Relaxed structures: AgZn2BO4

Films of AgZn2BO4 with (100) faces were cut to different thicknesses. Each has the bulk's composition, and bare surfaces. Indices refer to the conventional cell of the ordered crystal (I-42m). The in-plane lattice was held at the bulk's, and all atoms relaxed.

AgZn2BO4 (I-42m), relaxed in PBEsol (VASP):
{"group": "I-42m", "cell": {"a": 4.725, "c": 7.433}, "sites": [["Ag", "2a", 0, 0, 0], ["B", "2b", 0, 0, 0.5], ["O", "8i", 0.1798, 0.1798, 0.618], ["Zn", "4d", 0, 0.5, 0.25]]}

The (100) surface of AgZn2BO4 (I-42m), 4.7 Å film, relaxed in r2SCAN (VASP):
16
Lattice="7.3606 0 0 0 4.7615 0 0 0 17.0613" pbc="T T F"
O 6.294 1.723 6.609
O 1.066 3.039 6.609
Ag 3.68 2.381 6.776
B 0 2.381 7.322
Zn 5.902 0.245 7.679
Zn 1.458 4.517 7.679
O 0.692 1.375 8.33
O 6.668 3.386 8.33
O 4.373 1.006 8.731
O 2.988 3.756 8.731
Zn 2.222 2.136 9.382
Zn 5.139 2.626 9.382
B 3.68 0 9.74
Ag 0 0 10.285
O 2.614 0.658 10.452
O 4.747 4.103 10.452

The (100) surface of AgZn2BO4 (I-42m), 4.7 Å film, relaxed in PBEsol (VASP):
16
Lattice="7.4329 0 0 0 4.7248 0 0 0 17.0613" pbc="T T F"
O 6.383 1.69 6.612
O 1.05 3.035 6.612
Ag 3.716 2.362 6.864
B 0 2.362 7.342
Zn 5.963 0.223 7.668
Zn 1.469 4.502 7.668
O 0.715 1.384 8.347
O 6.718 3.341 8.347
O 4.431 0.979 8.714
O 3.001 3.746 8.714
Zn 2.247 2.139 9.394
Zn 5.186 2.585 9.394
B 3.716 0 9.719
Ag 0 0 10.197
O 2.666 0.672 10.449
O 4.767 4.052 10.449

The (100) surface of AgZn2BO4 (I-42m), 7.1 Å film, relaxed in r2SCAN (VASP):
24
Lattice="7.3606 0 0 0 4.7615 0 0 0 19.4238" pbc="T T F"
O 6.481 1.525 6.498
O 0.88 3.236 6.498
B 0 2.381 7.224
Ag 3.68 2.381 7.196
Zn 5.847 0.118 7.486
Zn 1.513 4.643 7.486
O 0.93 1.541 8.207
O 6.43 3.22 8.207
O 4.521 0.862 8.832
O 2.84 3.9 8.832
Ag 0 0 9.712
B 3.68 0 9.712
Zn 1.907 2.381 9.712
Zn 5.454 2.381 9.712
O 2.84 0.862 10.592
O 4.521 3.9 10.592
O 6.43 1.541 11.217
O 0.93 3.22 11.217
Zn 1.513 0.118 11.938
Zn 5.847 4.643 11.938
B 0 2.381 12.2
Ag 3.68 2.381 12.228
O 0.88 1.525 12.926
O 6.481 3.236 12.926

The (100) surface of AgZn2BO4 (I-42m), 7.1 Å film, relaxed in PBEsol (VASP):
24
Lattice="7.4329 0 0 0 4.7248 0 0 0 19.4238" pbc="T T F"
O 6.553 1.512 6.498
O 0.88 3.212 6.498
B 0 2.362 7.238
Ag 3.716 2.362 7.274
Zn 5.914 0.124 7.498
Zn 1.518 4.6 7.498
O 0.928 1.529 8.219
O 6.505 3.196 8.219
O 4.564 0.855 8.833
O 2.869 3.87 8.833
Ag 0 0 9.712
B 3.716 0 9.712
Zn 1.913 2.362 9.712
Zn 5.52 2.362 9.712
O 2.869 0.855 10.59
O 4.564 3.87 10.59
O 6.505 1.529 11.205
O 0.928 3.196 11.205
Zn 1.518 0.124 11.926
Zn 5.914 4.6 11.926
B 0 2.362 12.186
Ag 3.716 2.362 12.15
O 0.88 1.512 12.926
O 6.553 3.212 12.926

The (100) surface of AgZn2BO4 (I-42m), 9.5 Å film, relaxed in r2SCAN (VASP):
32
Lattice="7.3606 0 0 0 4.7615 0 0 0 21.7864" pbc="T T F"
O 6.406 1.592 6.513
O 0.954 3.169 6.513
Ag 3.68 2.381 7.066
B 0 2.381 7.231
Zn 5.861 0.159 7.532
Zn 1.499 4.602 7.532
O 0.848 1.48 8.225
O 6.512 3.282 8.225
O 4.469 0.925 8.796
O 2.891 3.836 8.796
B 3.68 0 9.658
Zn 1.861 2.367 9.666
Zn 5.499 2.395 9.666
Ag 0 0 9.902
O 2.74 0.775 10.518
O 4.62 3.986 10.518
O 6.421 1.606 11.268
O 0.94 3.156 11.268
Ag 3.68 2.381 11.884
Zn 5.542 0.014 12.12
B 0 2.381 12.129
Zn 1.819 4.748 12.12
O 0.789 1.456 12.991
O 6.572 3.306 12.991
O 4.529 0.901 13.561
O 2.832 3.86 13.561
Zn 2.181 2.221 14.255
Zn 5.18 2.54 14.255
B 3.68 0 14.555
Ag 0 0 14.721
O 2.726 0.789 15.273
O 4.635 3.973 15.273

The (100) surface of AgZn2BO4 (I-42m), 9.5 Å film, relaxed in PBEsol (VASP):
32
Lattice="7.4329 0 0 0 4.7248 0 0 0 21.7864" pbc="T T F"
O 6.494 1.564 6.527
O 0.939 3.161 6.527
Ag 3.716 2.362 7.159
B 0 2.362 7.26
Zn 5.936 0.153 7.553
Zn 1.497 4.571 7.553
O 0.863 1.483 8.251
O 6.57 3.242 8.251
O 4.521 0.909 8.804
O 2.912 3.816 8.804
B 3.716 0 9.662
Zn 1.877 2.361 9.687
Zn 5.556 2.364 9.687
Ag 0 0 9.887
O 2.788 0.788 10.524
O 4.645 3.936 10.524
O 6.504 1.574 11.263
O 0.928 3.151 11.263
Ag 3.716 2.362 11.899
Zn 5.593 0.001 12.099
B 0 2.362 12.124
Zn 1.84 4.724 12.099
O 0.805 1.453 12.983
O 6.628 3.272 12.983
O 4.579 0.879 13.536
O 2.854 3.846 13.536
Zn 2.219 2.209 14.234
Zn 5.214 2.516 14.234
B 3.716 0 14.526
Ag 0 0 14.627
O 2.778 0.798 15.259
O 4.655 3.926 15.259

The (100) surface of AgZn2BO4 (I-42m), 11.8 Å film, relaxed in r2SCAN (VASP):
40
Lattice="7.3606 0 0 0 4.7615 0 0 0 24.1489" pbc="T T F"
O 6.45 1.551 6.489
O 0.911 3.21 6.489
Ag 3.68 2.381 7.109
B 0 2.381 7.213
Zn 5.864 0.133 7.496
Zn 1.497 4.628 7.496
O 0.896 1.519 8.202
O 6.465 3.243 8.202
O 4.497 0.896 8.792
O 2.863 3.865 8.792
B 3.68 0 9.65
Zn 1.875 2.381 9.682
Zn 5.486 2.38 9.682
Ag 0 0 9.794
O 2.79 0.823 10.523
O 4.571 3.939 10.523
O 6.467 1.54 11.23
O 0.894 3.221 11.23
Zn 1.868 0 12.074
Zn 5.492 0 12.074
B 0 2.381 12.074
Ag 3.68 2.381 12.074
O 0.894 1.54 12.919
O 6.467 3.221 12.919
O 4.571 0.823 13.626
O 2.79 3.939 13.626
Ag 0 0 14.355
B 3.68 0 14.499
Zn 1.875 2.38 14.467
Zn 5.486 2.381 14.467
O 2.863 0.896 15.357
O 4.497 3.865 15.357
O 6.465 1.519 15.947
O 0.896 3.243 15.947
Zn 1.497 0.133 16.653
Zn 5.864 4.628 16.653
B 0 2.381 16.936
Ag 3.68 2.381 17.04
O 0.911 1.551 17.66
O 6.45 3.21 17.66

The (100) surface of AgZn2BO4 (I-42m), 11.8 Å film, relaxed in PBEsol (VASP):
40
Lattice="7.4329 0 0 0 4.7248 0 0 0 24.1489" pbc="T T F"
O 6.531 1.531 6.51
O 0.901 3.194 6.51
B 0 2.362 7.249
Ag 3.716 2.362 7.206
Zn 5.938 0.134 7.527
Zn 1.495 4.591 7.527
O 0.902 1.515 8.235
O 6.531 3.209 8.235
O 4.543 0.885 8.808
O 2.89 3.84 8.808
B 3.716 0 9.666
Zn 1.892 2.37 9.704
Zn 5.541 2.355 9.704
Ag 0 0 9.801
O 2.83 0.827 10.538
O 4.603 3.898 10.538
O 6.541 1.52 11.232
O 0.892 3.205 11.232
Zn 1.891 0 12.074
Zn 5.542 0 12.074
B 0 2.362 12.074
Ag 3.716 2.362 12.074
O 0.892 1.52 12.917
O 6.541 3.205 12.917
O 4.603 0.827 13.611
O 2.83 3.898 13.611
Ag 0 0 14.348
Zn 1.892 2.355 14.445
Zn 5.541 2.37 14.445
B 3.716 0 14.483
O 2.89 0.885 15.341
O 4.543 3.84 15.341
O 6.531 1.515 15.914
O 0.902 3.209 15.914
Zn 1.495 0.134 16.622
Zn 5.938 4.591 16.622
B 0 2.362 16.9
Ag 3.716 2.362 16.943
O 0.901 1.531 17.639
O 6.531 3.194 17.639
